Relaxed structures: KLiTe2

In KLiTe2 at 1.5 GPa, every K atom was replaced by Na, Rb or Cs. Each began in the structure of KLiTe2, and the atoms and the lattice relaxed at 1.5 GPa within its symmetry.

NaLiTe2 (P63/mmc), at 1.5 GPa, relaxed in PBEsol (VASP):
{"group": "P6_3/mmc", "cell": {"a": 4.639, "c": 11.518}, "sites": [["Li", "2c", "1/3", "2/3", 0.25], ["Na", "2a", 0, 0, 0], ["Te", "4f", "1/3", "2/3", 0.6289]]}

NaLiTe2 (P63/mmc), at 1.5 GPa, relaxed in PBE (GPAW):
{"group": "P6_3/mmc", "cell": {"a": 4.69, "c": 11.725}, "sites": [["Li", "2c", "1/3", "2/3", 0.25], ["Na", "2a", 0, 0, 0], ["Te", "4f", "1/3", "2/3", 0.6306]]}

RbLiTe2 (P63/mmc), at 1.5 GPa, relaxed in PBEsol (VASP):
{"group": "P6_3/mmc", "cell": {"a": 4.724, "c": 13.949}, "sites": [["Li", "2c", "1/3", "2/3", 0.25], ["Rb", "2a", 0, 0, 0], ["Te", "4f", "1/3", "2/3", 0.6519]]}

RbLiTe2 (P63/mmc), at 1.5 GPa, relaxed in PBE (GPAW):
{"group": "P6_3/mmc", "cell": {"a": 4.81, "c": 14.156}, "sites": [["Li", "2c", "1/3", "2/3", 0.25], ["Rb", "2a", 0, 0, 0], ["Te", "4f", "1/3", "2/3", 0.6529]]}

CsLiTe2 (P63/mmc), at 1.5 GPa, relaxed in PBEsol (VASP):
{"group": "P6_3/mmc", "cell": {"a": 4.672, "c": 15.006}, "sites": [["Cs", "2a", 0, 0, 0], ["Li", "2c", "1/3", "2/3", 0.25], ["Te", "4f", "1/3", "2/3", 0.6588]]}

CsLiTe2 (P63/mmc), at 1.5 GPa, relaxed in PBE (GPAW):
{"group": "P6_3/mmc", "cell": {"a": 4.786, "c": 15.17}, "sites": [["Cs", "2a", 0, 0, 0], ["Li", "2c", "1/3", "2/3", 0.25], ["Te", "4f", "1/3", "2/3", 0.6595]]}

CsLiTe2 (P63/mmc), at 1.5 GPa, relaxed in r2SCAN (GPAW):
{"group": "P6_3/mmc", "cell": {"a": 4.784, "c": 15.152}, "sites": [["Cs", "2a", 0, 0, 0], ["Li", "2c", "1/3", "2/3", 0.25], ["Te", "4f", "1/3", "2/3", 0.66]]}
